Crystal record: Cu2InBTe2Se2 (P1)

Cu2InBTe2Se2 was built from Cu2InBSe4 (I-4) by replacing 50% of the Se by Te in an ordered pattern.

Method
HSE06: hybrid DFT (our DFT code), gave the structure
G0W0@r2SCAN: many-body GW (VASP), at the HSE06 geometry
r2SCAN: meta-GGA DFT (our DFT code), relaxed for itself

Computing times, on virtual CPUs of a shared AMD EPYC server
Method | k-points | One run
HSE06 (our DFT code) | 3×3×3 | 1.7 min on 1 CPU
r2SCAN (our DFT code) | 6×6×6 | 4.2 min on 1 CPU
r2SCAN+SOC (our DFT code) | 6×6×6 | 5 min on 4 CPUs
TASK (GPAW) | 6×6×6 | not given
HSEsol (our DFT code) | 3×3×3 | 1.8 min on 1 CPU
G0W0@r2SCAN (VASP) | 3×3×3 | not given
One run is the wall time to compute the 8-atom cell from scratch, at fixed geometry with those k-points, plus any analysis of its bands, orbitals and charges, which differs between methods. Semilocal runs correct the energies, forces and stresses of HSE06 (our DFT code) and HSEsol (our DFT code) for a coarse k-mesh, and a single run's time leaves them out.

The G0W0@r2SCAN gap is rough, as its basis and k-mesh aren't fully converged. Spin-orbit coupling is left out of the properties listed below, though the crystal holds Te. The HSE06 k-mesh is coarse, which can put its gap about 0.05 eV off.

Structure
The crystal is triclinic (P1). Its primitive cell in JSON:
{"lattice_angstrom": [[-2.815, 2.8948, 5.6055], [2.9352, -2.8676, 5.6521], [2.8158, 2.8686, -5.5918]], "species": ["B", "Cu", "Cu", "Se", "Se", "Te", "Te", "In"], "fractional": [[0.7266, 0.2477, 0.4744], [0.0062, 0.03, 0.0364], [0.2671, 0.7464, 0.5135], [0.645, 0.1186, 0.0522], [0.407, 0.3512, 0.4704], [0.8761, 0.9317, 0.5307], [0.0658, 0.5986, 0.9405], [0.5062, 0.4758, 0.9819]]}

Stability
At 0 K, HSE06 finds no imaginary vibration at the zone centre. Its HSE06 energy of mixing from Cu2InBSe4 and Cu2InBTe4 in the I-4 structure is +14 meV/atom.

Properties
Method | Band gap (eV) | Formation energy (eV/atom) | Volume per atom (Å³) | Harmonic-mean electron mass (m_e)
HSE06 | 1.57 | −0.266 | 23.32 | n/a
G0W0@r2SCAN | 1.20 | n/a | n/a | n/a
r2SCAN | 0.88 | −0.206 | 23.12 | 0.108

In HSE06 the gap is direct. Local-orbital PBEsol in the program CP2K disagrees on the band gap, giving 0.33 eV. LDA in the program VASP disagrees on the band gap, giving 0.48 eV.